Relaxed structures: ScBi3Fe2O9

In ScBi3Fe2O9, every Fe atom was replaced by Al, Ti, V or Ru. Each began in the structure of ScBi3Fe2O9, and the atoms and the lattice relaxed within its symmetry.

ScBi3Fe2O9 (C2/m), spin-polarized, unstable to distortion according to a learned potential, relaxed in PBEsol:
{"group": "C2/m", "cell": {"a": 16.3, "b": 5.476, "c": 4.019, "beta": 91.55}, "sites": [["Bi", "2b", 0, 0.5, 0], ["Bi", "4i", 0.1669, 0, 0.1209], ["Fe", "4i", 0.1701, 0.5, 0.4922], ["O", "2a", 0, 0, 0], ["O", "4f", 0.25, 0.25, 0.5], ["O", "4i", 0.1635, 0.5, 0.9789], ["O", "8j", 0.0882, 0.259, 0.451], ["Sc", "2c", 0, 0, 0.5]]}

ScBi3Al2O9 (C2/m), held on the lattice of ScBi3Fe2O9, relaxed in PBEsol:
{"group": "C2/m", "cell": {"a": 16.3, "b": 5.475, "c": 4.019, "beta": 91.54}, "sites": [["Al", "4i", 0.1679, 0.5, 0.4966], ["Bi", "2b", 0, 0.5, 0], ["Bi", "4i", 0.17, 0, 0.1217], ["O", "2a", 0, 0, 0], ["O", "4f", 0.25, 0.25, 0.5], ["O", "4i", 0.168, 0.5, 0.9798], ["O", "8j", 0.0881, 0.2627, 0.4513], ["Sc", "2c", 0, 0, 0.5]]}
